Crystal record: RbKSe5 (Cm)

The starting structure is a calculated one from the Open Quantum Materials Database.

How was it computed?
Our DFT code relaxed the cell in HSE06, with our DFT code's soft PAW datasets, plane waves to 420 eV, Gaussian smearing of 0.02 eV. A copy was also relaxed with r2SCAN (our DFT code) and the machine-learned potential PET-OMat-S.

Computing times, on virtual CPUs of a shared AMD EPYC server
Method | k-points | One run
HSE06 (our DFT code) | 4×4×5 | 1.7 min on 2 CPUs
HSE06 (VASP) | 3×3×3 | not given
r2SCAN (our DFT code) | 4×4×5 | 55 s on 1 CPU
r2SCAN+D3(BJ) (our DFT code) | 4×4×5 | 29 s on 1 CPU
HISS (our DFT code) | 3×3×3 | 95 s on 1 CPU
PET-OMat-S | n/a | under 1 s on 1 CPU
One run is the wall time to compute the 7-atom cell from scratch, at fixed geometry with those k-points, plus any analysis of its bands, orbitals and charges, which differs between methods. Semilocal runs correct the energies, forces and stresses of HSE06 (VASP) and HISS (our DFT code) for a coarse k-mesh, and a single run's time leaves them out.

Where are the atoms?
The crystal is monoclinic (Cm). Its primitive cell in JSON:
{"lattice_angstrom": [[5.4458, -4.2629, 0.126], [5.4458, 4.2629, 0.126], [-2.2576, 0.0, 4.63]], "species": ["K", "Se", "Se", "Se", "Se", "Se", "Rb"], "fractional": [[0.3694, 0.3694, 0.7261], [0.6848, 0.6848, 0.3674], [0.828, 0.385, 0.6235], [0.385, 0.828, 0.6235], [0.9904, 0.5381, 0.1039], [0.5381, 0.9904, 0.1039], [0.0035, 0.0035, 0.0064]]}

What does the calculation predict?
Property | HSE06 | r2SCAN | PET-OMat-S
Band gap (eV) | 1.66 | 1.08 | n/a
Formation energy (eV/atom) | −0.618 | −0.691 | −0.596
Volume per atom (Å³) | 31.06 | 30.49 | 31.57
Bulk modulus (GPa) | n/a | n/a | 13
Harmonic-mean electron mass (m_e) | n/a | 0.569 | n/a

In HSE06 the gap is indirect; the valence edge is mainly Se p. HLE16 in the program VASP disagrees on the harmonic-mean electron mass, giving 0.940 m_e. PBEsol in our DFT code disagrees on the harmonic-mean electron mass, giving 0.320 m_e.

What is known of its stability?
At 0 K, PBEsol in our DFT code finds no imaginary vibration at the zone centre.